Relaxed structures: Pd7Sn

In Pd7Sn, one Sn atom in 4 was replaced by Al or Pb. All runs used one cell of 32 atoms, in which the atoms and the lattice relaxed.

Al substituting for Sn in Pd7Sn (Fm-3m), 1 in 4, relaxed in r2SCAN (VASP):
{"group": "Pm-3m", "cell": {"a": 7.886}, "sites": [["Al", "1b", 0.5, 0.5, 0.5], ["Pd", "1a", 0, 0, 0], ["Pd", "3c", 0, 0.5, 0.5], ["Pd", "12i", 0, 0.2512, 0.2512], ["Pd", "12j", 0.2544, 0.2544, 0.5], ["Sn", "3d", 0, 0, 0.5]]}

Al substituting for Sn in Pd7Sn (Fm-3m), 1 in 4, relaxed in PBEsol (Quantum ESPRESSO):
{"group": "Pm-3m", "cell": {"a": 7.824}, "sites": [["Al", "1b", 0.5, 0.5, 0.5], ["Pd", "1a", 0, 0, 0], ["Pd", "3c", 0, 0.5, 0.5], ["Pd", "12i", 0, 0.2512, 0.2512], ["Pd", "12j", 0.254, 0.254, 0.5], ["Sn", "3d", 0, 0, 0.5]]}

Al substituting for Sn in Pd7Sn (Fm-3m), 1 in 4, relaxed in OFR2 (VASP):
{"group": "Pm-3m", "cell": {"a": 7.828}, "sites": [["Al", "1b", 0.5, 0.5, 0.5], ["Pd", "1a", 0, 0, 0], ["Pd", "3c", 0, 0.5, 0.5], ["Pd", "12i", 0, 0.2512, 0.2512], ["Pd", "12j", 0.2542, 0.2542, 0.5], ["Sn", "3d", 0, 0, 0.5]]}

Pb substituting for Sn in Pd7Sn (Fm-3m), 1 in 4, relaxed in r2SCAN (VASP):
{"group": "Pm-3m", "cell": {"a": 7.937}, "sites": [["Pb", "1b", 0.5, 0.5, 0.5], ["Pd", "1a", 0, 0, 0], ["Pd", "3c", 0, 0.5, 0.5], ["Pd", "12i", 0, 0.2492, 0.2492], ["Pd", "12j", 0.247, 0.247, 0.5], ["Sn", "3d", 0, 0, 0.5]]}

Pb substituting for Sn in Pd7Sn (Fm-3m), 1 in 4, relaxed in PBEsol (Quantum ESPRESSO):
{"group": "Pm-3m", "cell": {"a": 7.87}, "sites": [["Pb", "1b", 0.5, 0.5, 0.5], ["Pd", "1a", 0, 0, 0], ["Pd", "3c", 0, 0.5, 0.5], ["Pd", "12i", 0, 0.2493, 0.2493], ["Pd", "12j", 0.2474, 0.2474, 0.5], ["Sn", "3d", 0, 0, 0.5]]}

Pb substituting for Sn in Pd7Sn (Fm-3m), 1 in 4, relaxed in OFR2 (VASP):
{"group": "Pm-3m", "cell": {"a": 7.877}, "sites": [["Pb", "1b", 0.5, 0.5, 0.5], ["Pd", "1a", 0, 0, 0], ["Pd", "3c", 0, 0.5, 0.5], ["Pd", "12i", 0, 0.2492, 0.2492], ["Pd", "12j", 0.2472, 0.2472, 0.5], ["Sn", "3d", 0, 0, 0.5]]}
